Relaxed structures: Ga4AlN5

In Ga4AlN5, one Ga atom in 16 (site 2 of 4) was replaced by Si or Cd. All runs used one cell of 40 atoms, in which the atoms and the lattice relaxed.

Ga4AlN5 (R3m), relaxed in PBEsol (VASP):
{"group": "R3m", "cell": {"a": 3.163, "c": 38.733}, "sites": [["Al", "3a", 0, 0, 0.4], ["Ga", "3a", 0, 0, 0.0007], ["Ga", "3a", 0, 0, 0.1998], ["Ga", "3a", 0, 0, 0.6003], ["Ga", "3a", 0, 0, 0.7992], ["N", "3a", 0, 0, 0.1495], ["N", "3a", 0, 0, 0.3513], ["N", "3a", 0, 0, 0.55], ["N", "3a", 0, 0, 0.7486], ["N", "3a", 0, 0, 0.9505]]}

Si substituting for Ga (site 2 of 4) in Ga4AlN5 (R3m), 1 in 16, relaxed in PBEsol (VASP):
{"group": "R3m", "cell": {"a": 6.321, "c": 38.677}, "sites": [["Al", "3a", 0, 0, 0.3998], ["Al", "9b", 0.1676, 0.3351, 0.7338], ["Ga", "3a", 0, 0, 0.0016], ["Ga", "3a", 0, 0, 0.2001], ["Ga", "3a", 0, 0, 0.5995], ["Ga", "9b", 0.0007, 0.5004, 0.6006], ["Ga", "9b", 0.0023, 0.5011, 0.7987], ["Ga", "9b", 0.1668, 0.3337, 0.334], ["Ga", "9b", 0.1688, 0.3376, 0.533], ["N", "3a", 0, 0, 0.1496], ["N", "3a", 0, 0, 0.3511], ["N", "3a", 0, 0, 0.548], ["N", "3a", 0, 0, 0.7528], ["N", "3a", 0, 0, 0.9512], ["N", "9b", 0.0001, 0.5, 0.5501], ["N", "9b", 0.0028, 0.5014, 0.3519], ["N", "9b", 0.1668, 0.3336, 0.0819], ["N", "9b", 0.1673, 0.3346, 0.2837], ["N", "9b", 0.1788, 0.3577, 0.4814], ["Si", "3a", 0, 0, 0.7991]]}

Cd substituting for Ga (site 2 of 4) in Ga4AlN5 (R3m), 1 in 16, relaxed in PBEsol (VASP):
{"group": "R3m", "cell": {"a": 6.349, "c": 39.088}, "sites": [["Al", "3a", 0, 0, 0.5998], ["Al", "9b", 0.001, 0.5005, 0.6013], ["Cd", "3a", 0, 0, 0.2026], ["Ga", "3a", 0, 0, 0.0006], ["Ga", "3a", 0, 0, 0.3982], ["Ga", "3a", 0, 0, 0.8003], ["Ga", "9b", 0.0012, 0.5006, 0.3996], ["Ga", "9b", 0.167, 0.3341, 0.3324], ["Ga", "9b", 0.1671, 0.3343, 0.5344], ["Ga", "9b", 0.1686, 0.3372, 0.1323], ["N", "3a", 0, 0, 0.0504], ["N", "3a", 0, 0, 0.2576], ["N", "3a", 0, 0, 0.4475], ["N", "3a", 0, 0, 0.6483], ["N", "3a", 0, 0, 0.8504], ["N", "9b", 0.0012, 0.5006, 0.4497], ["N", "9b", 0.004, 0.502, 0.6498], ["N", "9b", 0.167, 0.334, 0.5848], ["N", "9b", 0.1676, 0.3351, 0.3824], ["N", "9b", 0.1806, 0.3612, 0.1813]]}
